Relaxed structures: HfWO5

In HfWO5, a fraction x of the W atoms was replaced by Mo. Every composition used one cell of 14 atoms with 2 of these sites, and the atoms and the lattice relaxed.

HfWO5 (Pmc21), relaxed in PBEsol:
{"group": "Pmc2_1", "cell": {"a": 3.527, "b": 11.286, "c": 6.014}, "sites": [["Hf", "2b", 0.5, 0.3923, 0.2504], ["O", "2a", 0, 0.1241, 0.8066], ["O", "2a", 0, 0.3146, 0.2095], ["O", "2b", 0.5, 0.0043, 0.4905], ["O", "2b", 0.5, 0.2424, 0.5493], ["O", "2b", 0.5, 0.4975, 0.9954], ["W", "2b", 0.5, 0.113, 0.6982]]}

HfWO5 (Pmc21), relaxed in r2SCAN:
{"group": "Pmc2_1", "cell": {"a": 3.536, "b": 10.933, "c": 6.048}, "sites": [["Hf", "2b", 0.5, 0.3909, 0.2438], ["O", "2a", 0, 0.1251, 0.8103], ["O", "2a", 0, 0.3093, 0.2155], ["O", "2b", 0.5, 0.0073, 0.4939], ["O", "2b", 0.5, 0.2519, 0.5637], ["O", "2b", 0.5, 0.4834, 0.9688], ["W", "2b", 0.5, 0.1165, 0.7041]]}

Hf2MoWO10 (Pm), relaxed in r2SCAN:
{"group": "Pm", "cell": {"a": 6.006, "b": 3.512, "c": 11.18, "beta": 90.32}, "sites": [["Hf", "1b", 0.2534, 0.5, 0.3907], ["Hf", "1b", 0.7561, 0.5, 0.6071], ["Mo", "1b", 0.3014, 0.5, 0.882], ["O", "1a", 0.1876, 0, 0.8767], ["O", "1a", 0.286, 0, 0.3105], ["O", "1a", 0.6865, 0, 0.1231], ["O", "1a", 0.7817, 0, 0.6887], ["O", "1b", 0.0191, 0.5, 0.0173], ["O", "1b", 0.0255, 0.5, 0.5126], ["O", "1b", 0.4292, 0.5, 0.7482], ["O", "1b", 0.5192, 0.5, 0.9838], ["O", "1b", 0.5236, 0.5, 0.4874], ["O", "1b", 0.9308, 0.5, 0.254], ["W", "1b", 0.8001, 0.5, 0.1179]]}

HfMoO5 (Pmc21), unstable to distortion according to a learned potential, relaxed in PBEsol:
{"group": "Pmc2_1", "cell": {"a": 3.486, "b": 11.756, "c": 5.949}, "sites": [["Hf", "2b", 0.5, 0.3963, 0.2579], ["Mo", "2b", 0.5, 0.1141, 0.6859], ["O", "2a", 0, 0.1232, 0.8051], ["O", "2a", 0, 0.3219, 0.2043], ["O", "2b", 0.5, 0.0111, 0.4793], ["O", "2b", 0.5, 0.2376, 0.5393], ["O", "2b", 0.5, 0.487, 0.5282]]}

HfMoO5 (Pmc21), unstable to distortion according to a learned potential, relaxed in r2SCAN:
{"group": "Pmc2_1", "cell": {"a": 3.491, "b": 11.354, "c": 5.977}, "sites": [["Hf", "2b", 0.5, 0.3926, 0.2459], ["Mo", "2b", 0.5, 0.1198, 0.6953], ["O", "2a", 0, 0.1213, 0.8153], ["O", "2a", 0, 0.3119, 0.217], ["O", "2b", 0.5, 0.0248, 0.4714], ["O", "2b", 0.5, 0.2545, 0.5758], ["O", "2b", 0.5, 0.4897, 0.9794]]}
